Relaxed structures: InGa2Bi3

Films of InGa2Bi3 with (100) faces were cut to different thicknesses. Each has the bulk's composition, and bare surfaces. Indices refer to the conventional cell of the ordered crystal (I-4m2). On the cubic axes of the simpler crystal in which Ga and In aren't told apart, (100) is of the type {110}. The in-plane lattice was held at the bulk's, and all atoms relaxed.

The (100) surface of InGa2Bi3 (I-4m2), 4.6 Å film, relaxed in PBE (Quantum ESPRESSO):
12
Lattice="4.6475 0 0 0 19.7907 0 0 0 15.321" pbc="T T F"
Bi 2.324 3.384 6.066
Bi 2.324 10.182 6.227
Bi 2.324 16.849 6.219
In 0 4.679 7.268
Ga 0 17.952 7.341
Ga 0 11.273 7.369
Ga 2.324 1.378 7.952
Ga 2.324 8.057 7.98
In 2.324 14.574 8.053
Bi 0 0.287 9.094
Bi 0 6.953 9.102
Bi 0 13.28 9.255

The (100) surface of InGa2Bi3 (I-4m2), 7.0 Å film, relaxed in PBE (Quantum ESPRESSO):
18
Lattice="4.6475 0 0 0 19.7907 0 0 0 17.6419" pbc="T T F"
Bi 2.324 3.046 6.239
Bi 2.324 16.602 6.171
Bi 2.324 9.861 6.289
In 0 4.669 6.962
Ga 0 11.245 7.016
Ga 0 17.937 6.99
Bi 0 0.246 8.821
Ga 2.324 1.96 8.821
Bi 0 6.967 8.821
Ga 2.324 8.658 8.821
Bi 0 13.361 8.821
In 2.324 15.255 8.821
Ga 0 11.245 10.625
In 0 4.669 10.68
Ga 0 17.937 10.652
Bi 2.324 3.046 11.402
Bi 2.324 9.861 11.353
Bi 2.324 16.602 11.471

The (100) surface of InGa2Bi3 (I-4m2), 9.3 Å film, relaxed in PBE (Quantum ESPRESSO):
24
Lattice="4.6475 0 0 0 19.7907 0 0 0 19.9629" pbc="T T F"
Bi 2.324 16.653 6.139
Bi 2.324 3.029 6.184
Bi 2.324 9.948 6.21
In 0 4.559 7.075
Ga 0 11.223 7.116
Ga 0 17.879 7.11
Ga 2.324 1.731 8.649
Ga 2.324 8.484 8.589
In 2.324 15.066 8.643
Bi 0 6.886 8.854
Bi 0 0.13 8.996
Bi 0 13.26 8.987
Bi 2.324 3.365 10.975
Bi 2.324 10.025 10.966
Bi 2.324 16.781 11.108
In 0 5.171 11.32
Ga 0 11.627 11.313
Ga 0 18.38 11.374
Ga 2.324 1.328 12.847
Ga 2.324 7.984 12.853
In 2.324 14.455 12.888
Bi 0 0.053 13.752
Bi 0 6.757 13.824
Bi 0 12.924 13.779
